Relaxed structures: MoTi2Se6

In MoTi2Se6, every Mo atom was replaced by Ta or W. Each began in the structure of MoTi2Se6, and the atoms and the lattice relaxed within its symmetry.

MoTi2Se6 (C2/m), unstable to distortion according to a learned potential, relaxed in r2SCAN+rVV10:
{"group": "C2/m", "cell": {"a": 17.973, "b": 3.45, "c": 6.157, "beta": 90.02}, "sites": [["Mo", "2a", 0, 0, 0], ["Se", "4i", 0.0548, 0.5, 0.2617], ["Se", "4i", 0.1109, 0, 0.7412], ["Se", "4i", 0.222, 0, 0.2493], ["Ti", "4i", 0.1629, 0.5, 0.0015]]}

TaTi2Se6 (C2/m), relaxed in rVV10:
{"group": "C2/m", "cell": {"a": 18.549, "b": 3.566, "c": 6.173, "beta": 90.1}, "sites": [["Se", "4i", 0.0568, 0.5, 0.2611], ["Se", "4i", 0.1119, 0, 0.7437], ["Se", "4i", 0.2222, 0, 0.2545], ["Ta", "2a", 0, 0, 0], ["Ti", "4i", 0.1686, 0.5, 0.999]]}

WTi2Se6 (C2/m), unstable to distortion according to a learned potential, relaxed in rVV10:
{"group": "C2/m", "cell": {"a": 18.211, "b": 3.499, "c": 6.207, "beta": 90.01}, "sites": [["Se", "4i", 0.0548, 0.5, 0.7358], ["Se", "4i", 0.1108, 0, 0.26], ["Se", "4i", 0.2221, 0, 0.7475], ["Ti", "4i", 0.1636, 0.5, 0.998], ["W", "2a", 0, 0, 0]]}
